Relaxed structures: MgSb2O6

Films of MgSb2O6 with (100) faces were cut to different thicknesses. Each has the bulk's composition, and bare surfaces. The in-plane lattice was held at the bulk's, and all atoms relaxed.

The (100) surface of MgSb2O6 (P42/mnm), 4.7 Å film, relaxed in r2SCAN:
18
Lattice="4.6676 0 0 0 9.2634 0 0 0 17.1891" pbc="T T F"
O 3.893 1.695 6.369
O 3.893 7.569 6.369
O 3.72 4.632 6.523
Mg 4.482 0 7.26
Sb 4.483 3.078 7.46
Sb 4.483 6.185 7.46
O 1.045 1.604 8.143
O 1.045 7.659 8.143
O 0.962 4.632 8.169
O 3.295 0 9.02
O 3.378 3.028 9.046
O 3.378 6.236 9.046
Sb 2.15 1.553 9.729
Sb 2.15 7.71 9.729
Mg 2.149 4.632 9.929
O 1.386 0 10.666
O 1.559 2.937 10.821
O 1.559 6.326 10.821

The (100) surface of MgSb2O6 (P42/mnm), 4.7 Å film, relaxed in PBEsol:
18
Lattice="4.6794 0 0 0 9.3105 0 0 0 17.1891" pbc="T T F"
O 3.902 1.706 6.36
O 3.902 7.605 6.36
O 3.731 4.655 6.503
Mg 4.489 0 7.261
Sb 4.49 3.096 7.461
Sb 4.49 6.214 7.461
O 1.05 1.602 8.125
O 1.05 7.708 8.125
O 0.971 4.655 8.168
O 3.311 0 9.021
O 3.39 3.053 9.064
O 3.39 6.257 9.064
Sb 2.15 1.559 9.728
Sb 2.15 7.752 9.728
Mg 2.149 4.655 9.928
O 1.391 0 10.686
O 1.563 2.949 10.829
O 1.563 6.361 10.829

The (100) surface of MgSb2O6 (P42/mnm), 7.0 Å film, relaxed in r2SCAN:
27
Lattice="4.6676 0 0 0 9.2634 0 0 0 19.5289" pbc="T T F"
O 4.068 1.679 6.335
O 4.068 7.584 6.335
O 3.809 4.632 6.501
Mg 4.623 0 7.295
Sb 4.583 3.077 7.439
Sb 4.583 6.186 7.439
O 1.034 4.632 8.132
O 1.08 1.622 8.256
O 1.08 7.642 8.256
O 3.284 0 8.896
O 3.34 3.063 8.936
O 3.34 6.2 8.936
Sb 2.334 1.542 9.764
Mg 2.334 4.632 9.764
Sb 2.334 7.721 9.764
O 1.384 0 10.633
O 1.328 3.063 10.593
O 1.328 6.2 10.593
O 3.588 1.622 11.273
O 3.588 7.642 11.273
O 3.633 4.632 11.397
Sb 0.085 3.077 12.09
Sb 0.085 6.186 12.09
Mg 0.045 0 12.234
O 0.859 4.632 13.028
O 0.599 1.679 13.194
O 0.599 7.584 13.194

The (100) surface of MgSb2O6 (P42/mnm), 7.0 Å film, relaxed in PBEsol:
27
Lattice="4.6794 0 0 0 9.3105 0 0 0 19.5289" pbc="T T F"
O 4.087 1.69 6.323
O 4.087 7.621 6.323
O 3.814 4.655 6.486
Mg 4.64 0 7.294
Sb 4.595 3.096 7.435
Sb 4.595 6.215 7.435
O 1.052 4.655 8.119
O 1.09 1.622 8.238
O 1.09 7.688 8.238
O 3.299 0 8.891
O 3.353 3.086 8.946
O 3.353 6.224 8.946
Sb 2.34 1.548 9.764
Mg 2.34 4.655 9.764
Sb 2.34 7.762 9.764
O 1.381 0 10.638
O 1.326 3.086 10.583
O 1.326 6.224 10.583
O 3.59 1.622 11.29
O 3.59 7.688 11.29
O 3.627 4.655 11.41
Sb 0.084 3.096 12.094
Sb 0.084 6.215 12.094
Mg 0.04 0 12.235
O 0.865 4.655 13.043
O 0.593 1.69 13.206
O 0.593 7.621 13.206

The (100) surface of MgSb2O6 (P42/mnm), 9.4 Å film, relaxed in r2SCAN:
36
Lattice="4.6676 0 0 0 9.2634 0 0 0 21.8686" pbc="T T F"
O 4.022 1.681 6.329
O 4.022 7.583 6.329
O 3.763 4.632 6.492
Mg 4.568 0 7.292
Sb 4.526 3.078 7.439
Sb 4.526 6.186 7.439
O 0.962 4.632 8.155
O 1.011 1.626 8.27
O 1.011 7.637 8.27
O 3.228 0 8.879
O 3.263 3.065 8.919
O 3.263 6.199 8.919
Sb 2.288 1.549 9.76
Mg 2.259 4.632 9.787
Sb 2.288 7.715 9.76
O 1.376 0 10.617
O 1.318 3.041 10.661
O 1.318 6.223 10.661
O 3.651 1.591 11.207
O 3.651 7.673 11.207
O 3.709 4.632 11.252
Mg 4.593 0 12.082
Sb 4.622 3.083 12.109
Sb 4.622 6.18 12.109
O 0.93 1.567 12.949
O 0.93 7.696 12.949
O 0.894 4.632 12.989
O 3.344 3.005 13.599
O 3.344 6.258 13.599
O 3.296 0 13.713
Sb 2.192 1.554 14.43
Sb 2.192 7.709 14.43
Mg 2.235 4.632 14.576
O 1.43 0 15.376
O 1.688 2.951 15.54
O 1.688 6.312 15.54

The (100) surface of MgSb2O6 (P42/mnm), 9.4 Å film, relaxed in PBEsol:
36
Lattice="4.6794 0 0 0 9.3105 0 0 0 21.8686" pbc="T T F"
O 4.036 1.691 6.313
O 4.036 7.62 6.313
O 3.768 4.655 6.471
Mg 4.583 0 7.288
Sb 4.535 3.096 7.432
Sb 4.535 6.215 7.432
O 0.975 4.655 8.141
O 1.017 1.627 8.25
O 1.017 7.684 8.25
O 3.24 0 8.873
O 3.271 3.088 8.924
O 3.271 6.222 8.924
Sb 2.291 1.555 9.757
Mg 2.26 4.655 9.785
Sb 2.291 7.756 9.757
O 1.372 0 10.617
O 1.317 3.062 10.653
O 1.317 6.248 10.653
O 3.657 1.593 11.216
O 3.657 7.718 11.216
O 3.712 4.655 11.251
Mg 4.6 0 12.083
Sb 4.631 3.1 12.112
Sb 4.631 6.21 12.112
O 0.931 1.567 12.945
O 0.931 7.743 12.945
O 0.901 4.655 12.996
O 3.356 3.029 13.619
O 3.356 6.282 13.619
O 3.315 0 13.727
Sb 2.195 1.559 14.437
Sb 2.195 7.751 14.437
Mg 2.243 4.655 14.581
O 1.429 0 15.397
O 1.697 2.964 15.555
O 1.697 6.346 15.555
